Relaxed structures: Sr2CaAl9

One point defect at a time was put into Sr2CaAl9: Al vacancy (site 1 of 3); Al vacancy (site 3 of 3). The perfect cell has 48 atoms. Its lattice was held, and the atoms relaxed.

Sr2CaAl9 (R-3m), relaxed in r2SCAN:
{"group": "R-3m", "cell": {"a": 5.749, "c": 27.04}, "sites": [["Al", "3b", 0, 0, 0.5], ["Al", "6c", 0, 0, 0.3349], ["Al", "18h", 0.0059, 0.503, 0.9202], ["Ca", "3a", 0, 0, 0], ["Sr", "6c", 0, 0, 0.1423]]}

Sr2CaAl9 (R-3m), relaxed in PBEsol:
{"group": "R-3m", "cell": {"a": 5.716, "c": 26.915}, "sites": [["Al", "3b", 0, 0, 0.5], ["Al", "6c", 0, 0, 0.3348], ["Al", "18h", 0.0057, 0.5029, 0.9195], ["Ca", "3a", 0, 0, 0], ["Sr", "6c", 0, 0, 0.1421]]}

A neutral Al vacancy (site 1 of 3) in Sr2CaAl9 (R-3m), 48-atom cell, relaxed in r2SCAN:
{"group": "R-3m", "cell": {"a": 11.498, "c": 27.04}, "sites": [["Al", "6c", 0, 0, 0.168], ["Al", "9e", 0, 0.5, 0], ["Al", "18h", 0.0013, 0.5006, 0.1644], ["Al", "18h", 0.0819, 0.1638, 0.248], ["Al", "18h", 0.0835, 0.167, 0.0898], ["Al", "36i", 0.0035, 0.2515, 0.5799], ["Ca", "3b", 0, 0, 0.5], ["Ca", "9d", 0, 0.5, 0.5], ["Sr", "6c", 0, 0, 0.3583], ["Sr", "18h", 0.0027, 0.5014, 0.6418]]}

A neutral Al vacancy (site 1 of 3) in Sr2CaAl9 (R-3m), 48-atom cell, relaxed in PBEsol:
{"group": "R-3m", "cell": {"a": 11.433, "c": 26.915}, "sites": [["Al", "6c", 0, 0, 0.1676], ["Al", "9e", 0, 0.5, 0], ["Al", "18h", 0.0005, 0.5002, 0.1646], ["Al", "18h", 0.0819, 0.1637, 0.2484], ["Al", "18h", 0.0833, 0.1665, 0.0884], ["Al", "36i", 0.0034, 0.2517, 0.5804], ["Ca", "3b", 0, 0, 0.5], ["Ca", "9d", 0, 0.5, 0.5], ["Sr", "6c", 0, 0, 0.3585], ["Sr", "18h", 0.0021, 0.501, 0.6418]]}

A neutral Al vacancy (site 3 of 3) in Sr2CaAl9 (R-3m), 48-atom cell, relaxed in r2SCAN:
47
Lattice="5.7492 -3.3193 9.0134 -5.7492 -3.3193 9.0134 0 -6.6386 -9.0134" pbc="T T T"
Sr 0.019 -6.65 -5.154
Al 2.861 -8.29 -4.493
Al -1.403 -7.466 -2.154
Al 0.015 -5.009 -2.154
Al 1.417 -7.456 -2.133
Al -2.879 -8.267 -0.023
Al 2.924 -8.327 -0.027
Al -0.038 -6.617 0.046
Al -0.03 -3.331 -0.023
Ca 0.045 -9.887 0.067
Ca 2.836 -5.053 0.067
Al -2.879 -9.961 2.118
Al 1.437 -2.484 2.118
Al 2.875 -9.931 2.174
Al -4.283 -7.496 2.182
Al -1.462 -7.491 2.171
Al 1.455 -7.478 2.165
Al 4.289 -7.482 2.174
Al 0.007 -4.946 2.171
Al -1.399 -2.5 2.182
Sr -2.889 -4.97 3.823
Sr -0.008 -9.966 3.854
Sr 2.878 -4.968 3.854
Al 0.038 -6.661 4.496
Al -5.743 -6.639 4.495
Al -2.871 -1.665 4.495
Sr -2.846 -8.254 5.232
Sr 2.915 -8.322 5.162
Sr -0.024 -3.366 5.232
Al -1.41 -10.774 6.854
Al 1.41 -10.784 6.856
Al 0.046 -8.322 6.863
Al 1.481 -5.836 6.863
Al 4.296 -5.787 6.856
Al -4.361 -5.732 6.891
Al -2.966 -3.315 6.891
Al 2.876 -3.35 6.854
Al -0.212 -6.516 8.824
Al -2.702 -5.079 8.912
Ca 2.825 -8.269 9.011
Ca -5.708 -3.343 9.045
Al 0.007 -10.008 9.066
Al 2.921 -4.96 9.066
Al -0.001 -8.241 11.096
Al 1.387 -5.837 11.096
Al -1.424 -5.817 11.155
Sr -0.008 -6.634 14.154

A neutral Al vacancy (site 3 of 3) in Sr2CaAl9 (R-3m), 48-atom cell, relaxed in PBEsol:
47
Lattice="5.7163 -3.3003 8.9718 -5.7163 -3.3003 8.9718 0 -6.6006 -8.9718" pbc="T T T"
Sr 0.017 -6.611 -5.135
Al 2.846 -8.244 -4.478
Al -1.396 -7.424 -2.162
Al 0.016 -4.98 -2.162
Al 1.409 -7.414 -2.138
Al 2.907 -8.279 -0.028
Al -2.86 -8.222 -0.026
Al -0.04 -6.577 0.046
Al -0.025 -3.313 -0.026
Ca 0.044 -9.831 0.065
Ca 2.819 -5.024 0.065
Al -2.863 -9.903 2.122
Al 1.428 -2.47 2.122
Al 2.858 -9.875 2.181
Al -4.261 -7.453 2.184
Al -1.454 -7.447 2.181
Al 1.446 -7.436 2.171
Al 4.265 -7.438 2.181
Al 0.006 -4.919 2.181
Al -1.392 -2.484 2.184
Sr -0.008 -9.908 3.834
Sr -2.874 -4.941 3.799
Sr 2.86 -4.94 3.834
Al -5.71 -6.597 4.473
Al 0.03 -6.618 4.493
Al -2.858 -1.657 4.473
Sr 2.894 -8.271 5.143
Sr -2.832 -8.211 5.204
Sr -0.021 -3.342 5.204
Al -1.403 -10.712 6.804
Al 1.405 -10.723 6.807
Al 0.035 -8.27 6.818
Al 1.463 -5.796 6.818
Al 4.273 -5.756 6.807
Al -4.313 -5.71 6.841
Al -2.927 -3.311 6.841
Al 2.859 -3.33 6.804
Al -0.217 -6.475 8.785
Al -2.687 -5.05 8.878
Al 0.005 -9.949 9.02
Ca 2.804 -8.219 8.97
Al 2.902 -4.93 9.02
Ca -5.674 -3.325 9.002
Al -0.004 -8.196 11.059
Al -1.415 -5.784 11.131
Al 1.38 -5.799 11.059
Sr -0.003 -6.599 14.097
